Crystal record: Cu3In4 (C2/m)

Cu3In4 was built from Au3In4 (C2/m) by replacing Au by Cu.

We optimised the atoms and lattice with plane-wave PBEsol in VASP, keeping the symmetry. For comparison we relaxed it with the machine-learned potential SevenNet-0.

Computing times, on virtual CPUs of a shared Intel Xeon server
Method | k-points | One run
PBEsol (VASP) | 10×10×4 | 4 min on 2 CPUs
SevenNet-0 | n/a | under 1 s on 1 CPU
One run is the wall time to compute the 7-atom cell from scratch, at fixed geometry with those k-points, plus any analysis of its bands, orbitals and charges, which differs between methods.

The relaxed crystal lies within 0.1 Å of the higher symmetry R-3m. In a test of crystals so near a higher symmetry, about one in twenty had stopped over 1 meV per atom short of its minimum. The density of states is a broadened average over interpolated bands, and can be 20% or more from the value at the Fermi level itself.

data_Cu3In4
_symmetry_space_group_name_H-M 'C2/m'
_symmetry_Int_Tables_number 12
_cell_length_a 7.374
_cell_length_b 4.238
_cell_length_c 8.968
_cell_angle_alpha 90
_cell_angle_beta 106.04
_cell_angle_gamma 90
loop_
_atom_site_label
_atom_site_fract_x
_atom_site_fract_y
_atom_site_fract_z
In1 0.2006 0 0.6039
In2 0.3799 0 0.1409
Cu1 0 0 0
Cu2 0.0942 0 0.2821

At 0 K, SevenNet-0 finds no imaginary vibration in a supercell of 28 atoms. In PBEsol it is unstable against its elements.

Formation energy (eV/atom): PBEsol gives 0.021, SevenNet-0 gives 0.017
Volume per atom (Å³): PBEsol gives 19.24, SevenNet-0 gives 20.38
Bulk modulus (GPa): SevenNet-0 gives 68
Density of states at E_F (states/eV per atom): PBEsol gives 0.37

It has no band gap in PBEsol, and the states at the Fermi level are mainly In p and Cu d.